Relaxed structures: Ca2Ga3Al

Films of Ca2Ga3Al with (010) faces were cut to different thicknesses. Each has the bulk's composition, and bare surfaces. Indices refer to the conventional cell of the ordered crystal (Cm). The in-plane lattice was held at the bulk's, and all atoms relaxed.

Ca2Ga3Al (Cm), relaxed in PBEsol:
{"group": "Cm", "cell": {"a": 10.485, "b": 4.488, "c": 7.286, "beta": 133.25}, "sites": [["Al", "2a", 0.2915, 0, 0.6022], ["Ca", "2a", 0.4088, 0.5, 0.4056], ["Ca", "2a", 0.4986, 0.5, 0.9988], ["Ga", "2a", 0.1152, 0.5, 0.4191], ["Ga", "2a", 0.1153, 0.5, 0.8028], ["Ga", "2a", 0.2928, 0, 0.9809]]}

Ca2Ga3Al (Cm), relaxed in r2SCAN+D3(BJ):
{"group": "Cm", "cell": {"a": 10.483, "b": 4.491, "c": 7.323, "beta": 133.51}, "sites": [["Al", "2a", 0.2916, 0, 0.604], ["Ca", "2a", 0.4085, 0.5, 0.4052], ["Ca", "2a", 0.4988, 0.5, 0.9988], ["Ga", "2a", 0.1147, 0.5, 0.8014], ["Ga", "2a", 0.1153, 0.5, 0.4204], ["Ga", "2a", 0.2932, 0, 0.9796]]}

The (010) surface of Ca2Ga3Al (Cm), 4.5 Å film, relaxed in r2SCAN:
12
Lattice="7.649 -0.0018 0 -0.0994 7.3825 0 0 0 15.244" pbc="T T F"
Ca 2.966 0.026 6.336
Ca 3.824 3.714 6.27
Al 6.109 1.282 6.442
Ga 0.863 2.437 6.533
Ga 6.006 6.061 6.498
Ga 0.804 5.025 6.59
Ga 4.678 1.333 8.654
Ga 2.231 2.371 8.746
Ga 4.638 6.128 8.711
Al 2.235 4.974 8.802
Ca 6.741 3.716 8.908
Ca 0.049 0.024 8.974

The (010) surface of Ca2Ga3Al (Cm), 4.5 Å film, relaxed in PBEsol:
12
Lattice="7.6374 -0.0001 0 -0.0977 7.2857 0 0 0 15.244" pbc="T T F"
Ca 3.805 3.665 6.297
Ca 2.983 0.024 6.354
Al 6.09 1.29 6.445
Ga 0.872 2.386 6.529
Ga 5.992 5.966 6.489
Ga 0.802 4.975 6.578
Ga 4.67 1.332 8.666
Ga 4.642 6.029 8.715
Ga 2.222 2.323 8.755
Al 2.222 4.933 8.799
Ca 0.035 0.023 8.947
Ca 6.753 3.667 8.89

The (010) surface of Ca2Ga3Al (Cm), 4.5 Å film, relaxed in r2SCAN+D3(BJ):
12
Lattice="7.6035 -0.0026 0 -0.0996 7.3224 0 0 0 15.244" pbc="T T F"
Ca 2.961 0.024 6.323
Ca 3.793 3.684 6.264
Al 6.07 1.279 6.439
Ga 0.863 2.41 6.527
Ga 5.963 6.004 6.494
Ga 0.798 4.991 6.586
Ga 4.65 1.328 8.658
Ga 4.614 6.07 8.717
Ga 2.211 2.344 8.75
Al 2.218 4.942 8.805
Ca 6.713 3.684 8.921
Ca 0.041 0.024 8.981

The (010) surface of Ca2Ga3Al (Cm), 6.7 Å film, relaxed in r2SCAN:
18
Lattice="7.649 -0.0018 0 -0.0994 7.3825 0 0 0 17.4881" pbc="T T F"
Ca 3.751 3.77 6.238
Ca 3.088 0.066 6.336
Al 6.113 1.36 6.428
Ga 5.906 6.127 6.448
Ga 0.936 2.491 6.5
Ga 0.762 5.082 6.461
Ga 4.835 1.197 8.744
Ga 2.327 2.22 8.744
Ca 6.669 3.675 8.744
Al 2.052 4.854 8.744
Ga 4.56 5.94 8.744
Ca 0.058 7.34 8.744
Ga 0.936 2.491 10.988
Ga 0.762 5.082 11.027
Ga 5.906 6.127 11.04
Al 6.113 1.36 11.06
Ca 3.088 0.066 11.152
Ca 3.751 3.77 11.25

The (010) surface of Ca2Ga3Al (Cm), 6.7 Å film, relaxed in PBEsol:
18
Lattice="7.6374 -0.0001 0 -0.0977 7.2857 0 0 0 17.4881" pbc="T T F"
Ca 3.742 3.699 6.299
Ca 3.087 0.047 6.384
Al 6.092 1.345 6.43
Ga 5.911 6.014 6.445
Ga 0.926 2.425 6.493
Ga 0.767 5.012 6.458
Ga 4.797 1.248 8.744
Ga 2.294 2.218 8.744
Ca 6.693 3.642 8.744
Al 2.079 4.862 8.744
Ga 4.587 5.89 8.744
Ca 0.035 7.262 8.744
Ga 0.926 2.425 10.995
Ga 0.767 5.012 11.03
Ga 5.911 6.014 11.043
Ca 3.087 0.047 11.104
Al 6.092 1.345 11.058
Ca 3.742 3.699 11.19

The (010) surface of Ca2Ga3Al (Cm), 6.7 Å film, relaxed in r2SCAN+D3(BJ):
18
Lattice="7.6035 -0.0026 0 -0.0996 7.3224 0 0 0 17.4881" pbc="T T F"
Ca 3.731 3.733 6.243
Ca 3.066 0.06 6.338
Al 6.074 1.349 6.428
Ga 0.926 2.461 6.505
Ga 0.759 5.04 6.463
Ga 5.876 6.066 6.452
Ga 4.797 1.205 8.744
Ga 2.311 2.207 8.744
Ca 6.633 3.65 8.744
Al 2.049 4.831 8.744
Ga 4.537 5.899 8.744
Ca 0.053 7.287 8.744
Ga 0.926 2.461 10.983
Ga 0.759 5.04 11.025
Ga 5.876 6.066 11.036
Al 6.074 1.349 11.06
Ca 3.066 0.06 11.15
Ca 3.731 3.733 11.246

The (010) surface of Ca2Ga3Al (Cm), 9.0 Å film, relaxed in r2SCAN:
24
Lattice="7.649 -0.0018 0 -0.0994 7.3825 0 0 0 19.7321" pbc="T T F"
Ca 3.742 3.711 6.298
Ca 3.093 0.021 6.371
Al 6.079 1.315 6.391
Ga 0.788 5.041 6.449
Ga 5.975 6.062 6.431
Ga 0.86 2.426 6.453
Ca 0.099 0.009 8.704
Ga 4.72 1.366 8.696
Ga 2.22 2.34 8.719
Ca 6.768 3.721 8.721
Al 2.159 5.013 8.729
Ga 4.641 6.064 8.737
Ca 2.993 0.031 11.011
Al 6.033 1.321 11.003
Ga 0.866 2.374 10.995
Ca 3.874 3.699 11.028
Ga 0.845 5.059 11.036
Ga 5.995 6.03 11.013
Ga 4.662 1.349 13.283
Ga 2.2 2.372 13.301
Al 2.205 5.008 13.341
Ga 4.634 6.117 13.279
Ca 7.617 0.019 13.434
Ca 6.867 3.712 13.361

The (010) surface of Ca2Ga3Al (Cm), 9.0 Å film, relaxed in PBEsol:
24
Lattice="7.6374 -0.0001 0 -0.0977 7.2857 0 0 0 19.7321" pbc="T T F"
Ca 3.095 0.02 6.418
Al 6.065 1.315 6.408
Ca 3.734 3.661 6.357
Ga 5.962 5.963 6.44
Ga 0.867 2.377 6.464
Ga 0.79 4.99 6.458
Ca 0.092 0.01 8.716
Ga 4.709 1.37 8.703
Ga 2.214 2.293 8.728
Ca 6.767 3.674 8.733
Al 2.155 4.966 8.738
Ga 4.638 5.976 8.743
Ca 2.998 0.031 10.999
Al 6.023 1.323 10.995
Ga 0.869 2.333 10.989
Ca 3.862 3.652 11.016
Ga 0.841 5.013 11.029
Ga 5.984 5.936 11.004
Ga 4.657 1.347 13.274
Ga 2.192 2.32 13.292
Ca 6.865 3.662 13.314
Al 2.197 4.958 13.324
Ga 4.637 6.019 13.268
Ca 7.601 0.018 13.375

The (010) surface of Ca2Ga3Al (Cm), 9.0 Å film, relaxed in r2SCAN+D3(BJ):
24
Lattice="7.6035 -0.0026 0 -0.0996 7.3224 0 0 0 19.7321" pbc="T T F"
Ca 3.723 3.681 6.307
Ca 3.07 0.022 6.377
Al 6.043 1.308 6.399
Ga 5.938 6.004 6.439
Ga 0.857 2.4 6.463
Ga 0.782 5.005 6.457
Ca 0.096 0.01 8.712
Ga 4.69 1.361 8.7
Ga 2.207 2.316 8.723
Ca 6.729 3.69 8.73
Al 2.146 4.976 8.731
Ga 4.613 6.011 8.739
Ca 2.977 0.031 11.002
Al 5.998 1.314 11.001
Ga 0.861 2.352 10.993
Ca 3.848 3.669 11.02
Ga 0.839 5.023 11.032
Ga 5.959 5.975 11.009
Ga 4.634 1.342 13.275
Ga 2.186 2.344 13.293
Al 2.191 4.971 13.333
Ga 4.609 6.06 13.269
Ca 7.575 0.019 13.425
Ca 6.822 3.681 13.355
